Crystal record: Ca2CuGe (Amm2)

This crystal was built from Ca2AgGe (Amm2; itself made from CaAg by substitution) by replacing Ag by Cu.

Method
VASP relaxed the cell in PBEsol, with PBE PAW potentials (Ca_sv, Cu, Ge_d), a 500 eV cutoff, Gaussian smearing of 0.1 eV. A copy was also relaxed with the machine-learned potential PET-OMat-S.

Computing times, on virtual CPUs of a shared server
Method | k-points | One run
PBEsol (VASP) | 9×11×11 | 4.8 min on 1 CPU
PET-OMat-S | n/a | under 1 s on 1 CPU
One run is the wall time to compute the 4-atom cell from scratch, at fixed geometry with those k-points, plus any analysis of its bands, orbitals and charges, which differs between methods.

The cell's proportions changed by 29% as it relaxed. The density of states is a broadened average over interpolated bands, and can be 20% or more from the value at the Fermi level itself. The Fermi velocity is from interpolated bands, which at times puts it 10 to 20% too low.

Structure
data_Ca2CuGe
_symmetry_space_group_name_H-M 'Amm2'
_symmetry_Int_Tables_number 38
_cell_length_a 4.29
_cell_length_b 4.46
_cell_length_c 10.016
_cell_angle_alpha 90
_cell_angle_beta 90
_cell_angle_gamma 90
loop_
_atom_site_label
_atom_site_fract_x
_atom_site_fract_y
_atom_site_fract_z
Ca1 0 0 0.8574
Ca2 0.5 0 0.1438
Ge1 0.5 0 0.4469
Cu1 0 0 0.5518

Stability
At 0 K, PET-OMat-S finds no imaginary vibration in a supercell of 64 atoms.

Properties
Property | PBEsol | PET-OMat-S
Formation energy (eV/atom) | −0.392 | −0.388
Volume per atom (Å³) | 23.95 | 24.96
Bulk modulus (GPa) | n/a | 41
Density of states at E_F (states/eV per atom) | 0.57 | n/a
Mean Fermi velocity (10⁵ m/s) | 3.7 | n/a

It has no band gap in PBEsol.